Relaxed structures: InSb

In InSb, one Sb atom in 16 was replaced by N, S or Bi. All runs used one cell of 32 atoms, in which the atoms and the lattice relaxed.

N substituting for Sb in InSb (F-43m), 1 in 16, relaxed in r2SCAN (VASP) (doubtful: the k-mesh, or the interpolation on it, may be too coarse):
{"group": "I-43m", "cell": {"a": 12.906}, "sites": [["In", "8c", 0.101, 0.101, 0.101], ["In", "24g", 0.1252, 0.3713, 0.3713], ["N", "2a", 0, 0, 0], ["Sb", "6b", 0, 0, 0.5], ["Sb", "24g", 0.0011, 0.2424, 0.2424]]}

N substituting for Sb in InSb (F-43m), 1 in 16, relaxed in PBEsol (VASP):
{"group": "I-43m", "cell": {"a": 12.832}, "sites": [["In", "8c", 0.1007, 0.1007, 0.1007], ["In", "24g", 0.1251, 0.3712, 0.3712], ["N", "2a", 0, 0, 0], ["Sb", "6b", 0, 0, 0.5], ["Sb", "24g", 0.0015, 0.2422, 0.2422]]}

N substituting for Sb in InSb (F-43m), 1 in 16, relaxed in vdW-DF3-opt1 (Quantum ESPRESSO):
{"group": "I-43m", "cell": {"a": 12.863}, "sites": [["In", "8c", 0.1006, 0.1006, 0.1006], ["In", "24g", 0.1251, 0.3712, 0.3712], ["N", "2a", 0, 0, 0], ["Sb", "6b", 0, 0, 0.5], ["Sb", "24g", 0.0015, 0.2422, 0.2422]]}

S substituting for Sb in InSb (F-43m), 1 in 16, relaxed in r2SCAN (VASP):
{"group": "I-43m", "cell": {"a": 13.083}, "sites": [["In", "8c", 0.1199, 0.1199, 0.1199], ["In", "24g", 0.124, 0.3735, 0.3735], ["S", "2a", 0, 0, 0], ["Sb", "6b", 0, 0, 0.5], ["Sb", "24g", 0.0017, 0.2475, 0.7525]]}

S substituting for Sb in InSb (F-43m), 1 in 16, relaxed in PBEsol (VASP):
{"group": "I-43m", "cell": {"a": 13.006}, "sites": [["In", "8c", 0.1195, 0.1195, 0.1195], ["In", "24g", 0.1239, 0.3734, 0.3734], ["S", "2a", 0, 0, 0], ["Sb", "6b", 0, 0, 0.5], ["Sb", "24g", 0.0017, 0.2474, 0.7526]]}

S substituting for Sb in InSb (F-43m), 1 in 16, relaxed in vdW-DF3-opt1 (Quantum ESPRESSO):
{"group": "I-43m", "cell": {"a": 13.037}, "sites": [["In", "8c", 0.1196, 0.1196, 0.1196], ["In", "24g", 0.1239, 0.3734, 0.3734], ["S", "2a", 0, 0, 0], ["Sb", "6b", 0, 0, 0.5], ["Sb", "24g", 0.0018, 0.2474, 0.7526]]}

Bi substituting for Sb in InSb (F-43m), 1 in 16, relaxed in r2SCAN (VASP) (doubtful: the k-mesh, or the interpolation on it, may be too coarse):
{"group": "I-43m", "cell": {"a": 13.148}, "sites": [["Bi", "2a", 0, 0, 0], ["In", "8c", 0.1274, 0.1274, 0.1274], ["In", "24g", 0.1246, 0.1246, 0.6249], ["Sb", "6b", 0, 0, 0.5], ["Sb", "24g", 0.0002, 0.2507, 0.7493]]}

Bi substituting for Sb in InSb (F-43m), 1 in 16, relaxed in PBEsol (VASP):
{"group": "I-43m", "cell": {"a": 13.074}, "sites": [["Bi", "2a", 0, 0, 0], ["In", "8c", 0.1275, 0.1275, 0.1275], ["In", "24g", 0.1246, 0.1246, 0.6249], ["Sb", "6b", 0, 0, 0.5], ["Sb", "24g", 0.0002, 0.2507, 0.7493]]}

Bi substituting for Sb in InSb (F-43m), 1 in 16, relaxed in vdW-DF3-opt1 (Quantum ESPRESSO):
{"group": "I-43m", "cell": {"a": 13.103}, "sites": [["Bi", "2a", 0, 0, 0], ["In", "8c", 0.1275, 0.1275, 0.1275], ["In", "24g", 0.1246, 0.1246, 0.6249], ["Sb", "6b", 0, 0, 0.5], ["Sb", "24g", 0.0002, 0.2507, 0.7493]]}
